Relaxed structures from a DFT study of O on C's site in C (Fd-3m)

They can include metastable forms, forms that only their symmetry keeps from distorting, and reference structures, such as a clean host or a free molecule. Many lattices were held, and may come from another functional.

A supercell with the defect (63 C and 1 O atoms, charge -2), relaxed in r2SCAN:
64
Lattice="0 0 7.1222 0 -7.1222 0 7.1222 0 0" pbc="T T T"
C 3.984 -6.677 0.445
O 7.119 -6.676 0.445
C 2.237 -4.893 0.408
C 5.747 -4.877 0.443
C 0.444 -3.116 0.445
C 4.023 -3.116 0.445
C 5.747 -1.354 0.447
C 2.237 -1.338 0.482
C 3.103 -5.791 1.331
C 6.544 -5.798 1.323
C 1.335 -4.025 1.317
C 4.888 -3.998 1.331
C 3.135 -2.251 1.324
C 6.683 -2.217 1.333
C 4.869 -0.454 1.345
C 1.512 -0.599 1.489
C 2.237 -6.714 2.229
C 5.747 -6.679 2.244
C 0.445 -4.938 2.184
C 3.998 -4.901 2.221
C 2.222 -3.129 2.219
C 5.793 -3.116 2.222
C 0.489 -1.337 2.228
C 4.001 -1.344 2.234
C 1.335 -5.804 3.097
C 4.888 -5.791 3.124
C 3.11 -4.012 3.11
C 6.682 -4.019 3.103
C 1.326 -2.238 3.128
C 4.902 -2.228 3.118
C 3.135 -0.434 3.141
C 6.683 -0.442 3.107
C 0.444 -6.677 4.006
C 4.023 -6.677 4.006
C 2.222 -4.903 3.993
C 5.793 -4.9 4.005
C 0.455 -3.116 4.006
C 4.004 -3.116 4.006
C 2.222 -1.328 4.02
C 5.793 -1.331 4.007
C 3.135 -5.797 4.871
C 6.683 -5.789 4.905
C 1.326 -3.994 4.884
C 4.902 -4.004 4.894
C 3.11 -2.219 4.902
C 6.682 -2.212 4.909
C 1.335 -0.427 4.915
C 4.888 -0.44 4.888
C 5.747 -6.675 5.768
C 2.237 -6.64 5.784
C 0.489 -4.894 5.784
C 4.001 -4.887 5.778
C 2.222 -3.102 5.793
C 5.793 -3.115 5.79
C 0.445 -1.293 5.828
C 3.998 -1.331 5.791
C 1.512 -5.632 6.523
C 4.869 -5.777 6.668
C 3.135 -3.98 6.688
C 6.683 -4.015 6.68
C 1.335 -2.206 6.695
C 4.888 -2.233 6.682
C 3.103 -0.441 6.681
C 6.544 -0.433 6.689

A supercell with the defect (215 C and 1 O atoms, charge -2), relaxed in r2SCAN:
216
Lattice="0 0 10.6834 0 -10.6834 0 10.6834 0 0" pbc="T T T"
O 0.002 -10.243 0.441
C 4.002 -10.238 0.446
C 7.544 -10.239 0.445
C 2.244 -8.454 0.408
C 5.781 -8.455 0.443
C 9.3 -8.437 0.44
C 0.445 -6.686 0.441
C 4.026 -6.658 0.439
C 7.558 -6.669 0.443
C 2.224 -4.897 0.445
C 5.794 -4.896 0.445
C 9.349 -4.897 0.445
C 0.444 -3.107 0.449
C 7.557 -3.124 0.446
C 9.298 -1.357 0.45
C 5.781 -1.338 0.447
C 4.024 -3.134 0.451
C 2.244 -1.337 0.484
C 3.112 -9.354 1.329
C 10.103 -9.361 1.322
C 6.665 -9.347 1.337
C 1.337 -7.589 1.313
C 4.896 -7.564 1.334
C 8.434 -7.555 1.33
C 3.118 -5.788 1.332
C 6.676 -5.785 1.334
C 10.239 -5.791 1.332
C 1.336 -4.007 1.337
C 4.905 -4.017 1.335
C 8.459 -4.007 1.337
C 3.143 -2.251 1.329
C 6.668 -2.232 1.339
C 10.239 -2.215 1.336
C 8.422 -0.455 1.345
C 4.896 -0.447 1.338
C 1.515 -0.602 1.498
C 2.244 -10.276 2.229
C 5.781 -10.24 2.228
C 9.3 -10.244 2.247
C 0.444 -8.505 2.178
C 4.003 -8.464 2.219
C 7.554 -8.456 2.227
C 2.222 -6.689 2.215
C 5.786 -6.677 2.225
C 9.345 -6.682 2.218
C 0.445 -4.9 2.223
C 4.006 -4.902 2.226
C 7.569 -4.899 2.226
C 2.23 -3.124 2.228
C 5.787 -3.123 2.229
C 9.353 -3.113 2.226
C 0.487 -1.341 2.233
C 4.017 -1.341 2.232
C 7.551 -1.342 2.232
C 1.337 -9.37 3.094
C 8.434 -9.353 3.129
C 4.896 -9.349 3.12
C 3.114 -7.575 3.109
C 6.673 -7.566 3.117
C 10.236 -7.591 3.093
C 1.336 -5.795 3.109
C 4.895 -5.79 3.115
C 8.459 -5.79 3.115
C 3.116 -4.012 3.117
C 6.679 -4.009 3.118
C 10.241 -4.01 3.119
C 1.328 -2.247 3.136
C 4.899 -2.23 3.12
C 8.458 -2.228 3.118
C 3.145 -0.439 3.143
C 6.669 -0.449 3.123
C 10.24 -0.446 3.106
C 0.445 -10.243 3.997
C 4.026 -10.244 4.025
C 7.558 -10.24 4.014
C 2.222 -8.469 3.994
C 5.786 -8.459 4.006
C 9.345 -8.465 4.001
C 0.446 -6.691 3.993
C 4.005 -6.681 4.002
C 7.568 -6.679 4.005
C 2.226 -4.903 4.006
C 5.787 -4.899 4.006
C 9.349 -4.9 4.004
C 0.45 -3.133 4.022
C 4.005 -3.118 4.009
C 7.569 -3.119 4.008
C 2.23 -1.339 4.014
C 5.787 -1.339 4.013
C 9.353 -1.336 4.003
C 3.118 -9.352 4.895
C 10.239 -9.351 4.892
C 6.676 -9.35 4.899
C 1.336 -7.574 4.888
C 4.895 -7.569 4.893
C 8.459 -7.568 4.893
C 3.116 -5.79 4.894
C 6.677 -5.787 4.896
C 10.239 -5.793 4.891
C 1.334 -4.013 4.904
C 4.896 -4.007 4.898
C 8.46 -4.008 4.898
C 3.115 -2.226 4.902
C 6.679 -2.227 4.9
C 10.241 -2.229 4.9
C 1.336 -0.447 4.898
C 4.906 -0.444 4.909
C 8.459 -0.447 4.898
C 2.224 -10.238 5.787
C 5.794 -10.239 5.787
C 9.349 -10.238 5.787
C 0.445 -8.46 5.783
C 4.006 -8.458 5.781
C 7.569 -8.458 5.785
C 2.226 -6.678 5.78
C 5.787 -6.677 5.785
C 9.349 -6.679 5.783
C 0.449 -4.897 5.787
C 4.005 -4.897 5.787
C 7.568 -4.897 5.787
C 2.225 -3.116 5.793
C 5.786 -3.116 5.789
C 9.349 -3.115 5.79
C 0.445 -1.333 5.791
C 4.006 -1.336 5.792
C 7.569 -1.336 5.789
C 1.336 -9.346 6.676
C 4.905 -9.349 6.666
C 8.459 -9.346 6.676
C 3.116 -7.567 6.672
C 6.679 -7.566 6.674
C 10.241 -7.564 6.673
C 1.334 -5.779 6.67
C 4.896 -5.786 6.676
C 8.46 -5.786 6.676
C 3.115 -4.003 6.68
C 6.677 -4.006 6.678
C 10.239 -4.001 6.682
C 1.336 -2.219 6.686
C 4.895 -2.224 6.68
C 8.458 -2.225 6.68
C 3.117 -0.441 6.679
C 6.676 -0.443 6.675
C 10.239 -0.442 6.682
C 4.024 -10.232 7.549
C 0.444 -10.234 7.577
C 7.557 -10.237 7.559
C 2.23 -8.455 7.559
C 5.787 -8.455 7.56
C 9.353 -8.458 7.57
C 0.45 -6.661 7.55
C 4.005 -6.675 7.565
C 7.569 -6.675 7.565
C 2.225 -4.89 7.568
C 5.786 -4.895 7.567
C 9.349 -4.893 7.569
C 0.445 -3.103 7.58
C 4.004 -3.112 7.572
C 7.567 -3.115 7.569
C 2.221 -1.324 7.58
C 5.785 -1.335 7.568
C 9.344 -1.329 7.572
C 3.143 -9.354 8.432
C 1.328 -7.547 8.437
C 8.432 -0.441 8.444
C 6.668 -9.344 8.451
C 10.239 -9.348 8.469
C 4.899 -7.563 8.454
C 8.458 -7.566 8.456
C 3.115 -5.781 8.457
C 6.679 -5.784 8.456
C 10.241 -5.783 8.455
C 1.336 -3.997 8.465
C 4.895 -4.003 8.459
C 8.458 -4.003 8.458
C 3.113 -2.218 8.466
C 6.672 -2.226 8.457
C 10.235 -2.203 8.48
C 1.335 -0.422 8.481
C 4.896 -0.443 8.455
C 2.244 -10.199 9.346
C 5.781 -10.236 9.345
C 9.298 -10.234 9.326
C 0.487 -8.451 9.342
C 4.017 -8.451 9.342
C 7.551 -8.451 9.341
C 2.23 -6.669 9.345
C 5.787 -6.67 9.344
C 9.353 -6.68 9.347
C 0.445 -4.893 9.35
C 4.006 -4.891 9.348
C 7.569 -4.895 9.347
C 5.785 -3.116 9.349
C 7.553 -1.338 9.345
C 2.221 -3.103 9.359
C 9.344 -3.112 9.355
C 0.441 -1.29 9.393
C 4.002 -1.328 9.355
C 1.515 -9.185 10.081
C 4.896 -9.345 10.237
C 8.422 -9.339 10.228
C 6.669 -7.561 10.235
C 10.24 -7.577 10.238
C 3.145 -7.541 10.244
C 1.336 -5.786 10.237
C 4.906 -5.775 10.24
C 8.459 -5.786 10.236
C 3.117 -4.004 10.242
C 6.676 -4.008 10.24
C 10.239 -4.002 10.242
C 4.896 -2.229 10.24
C 8.432 -2.24 10.243
C 3.111 -0.437 10.247
C 6.665 -0.446 10.237
C 10.097 -0.434 10.25
C 1.335 -2.203 10.261

A supercell with the defect (63 C and 1 O atoms, charge -2), relaxed in HSE06 with r2SCAN's correction to the forces for the k-mesh:
64
Lattice="0 0 7.0868 0 -7.0868 0 7.0868 0 0" pbc="T T T"
C 3.964 -6.645 0.442
O 7.074 -6.645 0.441
C 2.228 -4.867 0.408
C 5.717 -4.853 0.44
C 0.442 -3.101 0.442
C 4.003 -3.101 0.443
C 5.716 -1.35 0.444
C 2.227 -1.335 0.476
C 3.086 -5.76 1.327
C 6.512 -5.771 1.315
C 1.326 -4.004 1.312
C 4.861 -3.977 1.326
C 3.118 -2.239 1.319
C 6.647 -2.206 1.328
C 4.842 -0.451 1.338
C 1.504 -0.597 1.484
C 2.228 -6.678 2.22
C 5.717 -6.647 2.233
C 0.441 -4.915 2.171
C 3.978 -4.877 2.21
C 2.209 -3.114 2.208
C 5.763 -3.102 2.211
C 0.482 -1.334 2.218
C 3.979 -1.338 2.223
C 1.326 -5.775 3.083
C 4.861 -5.761 3.109
C 3.092 -3.991 3.096
C 6.646 -3.999 3.088
C 1.316 -2.226 3.114
C 4.875 -2.216 3.104
C 3.118 -0.431 3.127
C 6.647 -0.44 3.093
C 0.442 -6.645 3.985
C 4.003 -6.644 3.985
C 2.209 -4.879 3.973
C 5.763 -4.876 3.985
C 0.451 -3.101 3.986
C 3.982 -3.101 3.986
C 2.209 -1.323 3.998
C 5.763 -1.326 3.986
C 3.118 -5.768 4.847
C 6.647 -5.759 4.881
C 1.316 -3.973 4.861
C 4.875 -3.983 4.871
C 3.092 -2.209 4.878
C 6.647 -2.201 4.886
C 1.326 -0.425 4.892
C 4.861 -0.439 4.865
C 5.716 -6.642 5.737
C 3.979 -4.864 5.749
C 2.228 -6.611 5.752
C 0.482 -4.869 5.753
C 2.209 -3.089 5.764
C 5.763 -3.1 5.76
C 0.441 -1.287 5.799
C 3.978 -1.326 5.761
C 1.504 -5.602 6.49
C 4.842 -5.748 6.635
C 6.647 -3.994 6.647
C 4.861 -2.222 6.648
C 3.085 -0.439 6.647
C 3.118 -3.959 6.656
C 1.326 -2.195 6.662
C 6.512 -0.429 6.657

A supercell with the defect (63 C and 1 O atoms, charge -2), relaxed in PBEsol with r2SCAN's correction to the forces for the k-mesh:
64
Lattice="0 0 7.1099 0 -7.1099 0 7.1099 0 0" pbc="T T T"
O 0.018 -6.667 0.443
C 3.976 -6.667 0.443
C 2.233 -4.884 0.411
C 5.737 -4.871 0.441
C 0.442 -3.111 0.443
C 4.016 -3.111 0.443
C 5.737 -1.351 0.447
C 2.233 -1.339 0.477
C 3.095 -5.779 1.331
C 6.536 -5.787 1.323
C 1.33 -4.016 1.318
C 4.877 -3.991 1.33
C 3.126 -2.245 1.323
C 6.667 -2.212 1.332
C 4.858 -0.452 1.343
C 1.508 -0.6 1.492
C 2.233 -6.699 2.226
C 5.737 -6.669 2.238
C 0.442 -4.93 2.18
C 3.991 -4.893 2.217
C 2.216 -3.124 2.214
C 5.781 -3.112 2.217
C 0.482 -1.338 2.225
C 3.992 -1.342 2.229
C 1.33 -5.792 3.094
C 4.877 -5.78 3.119
C 3.102 -4.004 3.106
C 6.667 -4.011 3.099
C 1.321 -2.233 3.123
C 4.89 -2.223 3.114
C 3.127 -0.433 3.136
C 6.667 -0.441 3.103
C 0.443 -6.667 3.999
C 4.016 -6.667 3.999
C 2.216 -4.896 3.986
C 5.781 -4.892 3.998
C 0.452 -3.112 3.998
C 3.995 -3.112 3.998
C 2.216 -1.327 4.011
C 5.781 -1.33 3.999
C 3.126 -5.787 4.864
C 6.667 -5.778 4.898
C 1.321 -3.987 4.877
C 4.89 -3.996 4.887
C 3.102 -2.216 4.894
C 6.668 -2.208 4.902
C 1.329 -0.428 4.907
C 4.877 -0.44 4.882
C 5.737 -6.663 5.758
C 2.233 -6.633 5.771
C 0.482 -4.885 5.772
C 3.992 -4.881 5.768
C 2.216 -3.099 5.783
C 5.781 -3.111 5.78
C 0.442 -1.294 5.816
C 3.99 -1.33 5.78
C 1.509 -5.618 6.51
C 4.858 -5.767 6.658
C 3.127 -3.974 6.677
C 6.667 -4.007 6.669
C 1.329 -2.203 6.682
C 4.877 -2.228 6.67
C 3.095 -0.44 6.67
C 6.535 -0.433 6.677
